Crystal record: AuCdI3 (C2/m)

AuCdI3 was modelled from AgCdCl3 (C2/m) by replacing Cl by I, then replacing Ag by Au.

Structure relaxed by rVV10 in our DFT code. Relaxed separately: the hybrid HSE06+D3(BJ) (our DFT code) and the machine-learned potential SevenNet-0+D3(BJ).

Computing times, on virtual CPUs of a shared AMD EPYC server
Method | k-points | One run
rVV10 (our DFT code) | 6×3×6 | 94 s on 1 CPU
r2SCAN+D3(BJ) (our DFT code) | 6×3×6 | 88 s on 1 CPU
N12-SX (VASP) | 3×2×3 | not given
HSE06+D3(BJ) (our DFT code) | 4×2×4 | 69 s on 2 CPUs
SevenNet-0+D3(BJ) | n/a | under 1 s on 1 CPU
One run is the wall time to compute the 10-atom cell from scratch, at fixed geometry with those k-points, plus any analysis of its bands, orbitals and charges, which differs between methods. Semilocal runs correct the energies, forces and stresses of HSE06+D3(BJ) (our DFT code) for a coarse k-mesh, and a single run's time leaves them out.

Spin-orbit coupling is left out of the properties listed below, though the crystal holds I. The formation energy's elemental references include the I2 molecule. HSE06+D3(BJ) (our DFT code): In tests on layered crystals, this functional made a layer's own lattice about 1% too small, and put the layers about 3% too close. The HSE06+D3(BJ) k-mesh is coarse, which can put its gap about 0.05 eV off. The geometry comes from the rVV10 functional, which tends to make lattice constants too large, by up to about 3%.

{"space_group": "C2/m (No. 12)", "abc_angstrom": [18.293, 4.467, 8.896], "angles": [90, 101.2, 90], "sites": [["I", "4i", 0.1625, 0, 0.0739], ["I", "4i", 0.1854, 0, 0.6103], ["I", "4i", 0.4971, 0, 0.233], ["Au", "4i", 0.0562, 0, 0.4006], ["Cd", "4i", 0.3311, 0, 0.1645]]}

Band gap (eV): rVV10 gives 0.80, HSE06+D3(BJ) gives 2.11
Formation energy (eV/atom): rVV10 gives −0.615, HSE06+D3(BJ) gives −0.655, SevenNet-0+D3(BJ) gives −0.606
Volume per atom (Å³): rVV10 gives 35.65, HSE06+D3(BJ) gives 33.08, SevenNet-0+D3(BJ) gives 33.99
Bulk modulus (GPa): rVV10 gives 23, HSE06+D3(BJ) gives 25

In rVV10 the valence edge is mainly I p and Au d. VdW-DF2 in the program VASP disagrees on the volume per atom, giving 39.93 Å³.

At 0 K, rVV10 finds no imaginary vibration at the zone centre, though local-orbital PBEsol+D3(BJ) in the program SIESTA finds a vibration that is very soft or unstable.